Trigonal FeCoNi6 from first principles

This crystal was built from MnCoNi6 (R-3m; itself made from Ni3Fe by substitution) by replacing Mn by Fe.

How was it computed?
We optimised the atoms and lattice with plane-wave PBEsol, keeping the symmetry. For comparison we relaxed it with the machine-learned potential SevenNet-l3i5.

Computing times, on virtual CPUs of a shared Intel Xeon (Granite Rapids) server
Method | k-points | One run
PBEsol | 10×10×10 | 99 s on 6 CPUs
SevenNet-l3i5 | n/a | under 1 s on 1 CPU
One run is the wall time to compute the 8-atom cell from scratch, at fixed geometry with those k-points, plus any analysis of its bands, orbitals and charges, which differs between methods.

A machine-learned potential finds that this structure, once disturbed, distorts and gains at least 102 meV per atom. The density of states is a broadened average over interpolated bands, and can be 20% or more from the value at the Fermi level itself. The spins were started parallel, and another order may lie lower.

Where are the atoms?
The crystal is trigonal (R-3m). Its primitive cell in POSCAR format:
FeCoNi6
1.0
1.9581 3.3915 0
-1.9581 3.3915 0
0 -2.261 6.393
Fe Co Ni
1 1 6
Direct
0 0 0
0.5 0.5 0.5
0.1248 0.1248 0.3743
0.3751 0.3751 0.1252
0.7507 0.7507 0.252
0.6249 0.6249 0.8748
0.8752 0.8752 0.6257
0.2493 0.2493 0.748

What does the calculation predict?
Property | Method and value
Formation energy (eV/atom) | PBEsol gives 0.079, SevenNet-l3i5 gives 0.050
Spin moment per atom (μB) | PBEsol gives 1.00
Volume per atom (Å³) | PBEsol gives 10.61, SevenNet-l3i5 gives 10.87
Density of states at E_F (states/eV per atom) | PBEsol gives 1.20

It has no band gap in PBEsol, and the states at the Fermi level are mainly Ni d.

What is known of its stability?
At 0 K, SevenNet-l3i5 finds it unstable against strain. In PBEsol it is unstable against its elements.